Relaxed structures: GaAs

Superlattices of GaAs and GaSb were built with (001) interfaces. Each has n planes of As and then n of Sb, and n was varied. Each stands free: its atoms and lattice relaxed, so the two kinds of layer share one in-plane lattice. The two pure crystals are given unstrained, in the same structure.

Ga2SbAs (P-4m2), 2 + 2 superlattice, relaxed in PBE:
{"group": "P-4m2", "cell": {"a": 4.235, "c": 11.949}, "sites": [["As", "2g", 0, 0.5, 0.1161], ["Ga", "1b", 0.5, 0.5, 0], ["Ga", "1c", 0.5, 0.5, 0.5], ["Ga", "2e", 0, 0, 0.2325], ["Sb", "2g", 0, 0.5, 0.6335]]}

Ga2SbAs (P-4m2), 3 + 3 superlattice, relaxed in PBE:
{"group": "P-4m2", "cell": {"a": 4.236, "c": 17.911}, "sites": [["As", "1b", 0.5, 0.5, 0], ["As", "2e", 0, 0, 0.1548], ["Ga", "2g", 0, 0.5, 0.2323], ["Ga", "2g", 0, 0.5, 0.5893], ["Ga", "2g", 0, 0.5, 0.9227], ["Sb", "1d", 0, 0, 0.5], ["Sb", "2f", 0.5, 0.5, 0.3217]]}
